Computed properties of Ta5NbN6 (P3m1)

The starting structure is that of TaN (P6_3mc), with 1/6 of the Ta replaced by Nb in one ordered arrangement.

Method
VASP relaxed the cell in r2SCAN, with PBE PAW potentials (N, Nb_sv, Ta_pv), a 520 eV cutoff, Gaussian smearing of 0.1 eV. A copy was also relaxed with PBE (VASP) and the machine-learned potential PET-OMat-S.

Computing times, on virtual CPUs of a shared server
Method | k-points | One run
r2SCAN (VASP) | 12×12×2 | not given
r2SCAN (GPAW) | 12×12×2 | 8.7 min on 8 CPUs
PBE (VASP) | 12×12×2 | not given
PET-OMat-S | n/a | under 1 s on 1 CPU
One run is the wall time to compute the 12-atom cell from scratch, at fixed geometry with those k-points, plus any analysis of its bands, orbitals and charges, which differs between methods.

A machine-learned potential finds that this structure, once disturbed, distorts and gains at least 71 meV per atom. The density of states is a broadened average over interpolated bands, and can be 20% or more from the value at the Fermi level itself.

Properties
Property | r2SCAN | PBE | PET-OMat-S
Formation energy (eV/atom) | −0.933 | −0.776 | −0.751
Volume per atom (Å³) | 13.02 | 13.16 | 13.24
Density of states within 0.4 eV of E_F (states/eV per atom) | 0.21 | 0.26 | n/a

It has no band gap in r2SCAN.

Stability
At 0 K, PET-OMat-S finds it unstable, with imaginary vibration at the zone centre (down to 33i cm⁻¹).

Structure
The crystal is trigonal (P3m1). Its primitive cell in extended XYZ format, in Å:
12
Lattice="3.1443 0 0 -1.5722 2.723 0 0 0 18.2493" pbc="T T T"
N 1.572 0.908 2.153
N 0 0 5.206
N 1.572 0.908 8.228
N 0 0 11.298
N 1.572 0.908 14.308
N 0 0 17.362
Nb 0 0 9.314
Ta 1.572 0.908 0.188
Ta 0 0 3.236
Ta 1.572 0.908 6.273
Ta 1.572 0.908 12.338
Ta 0 0 15.394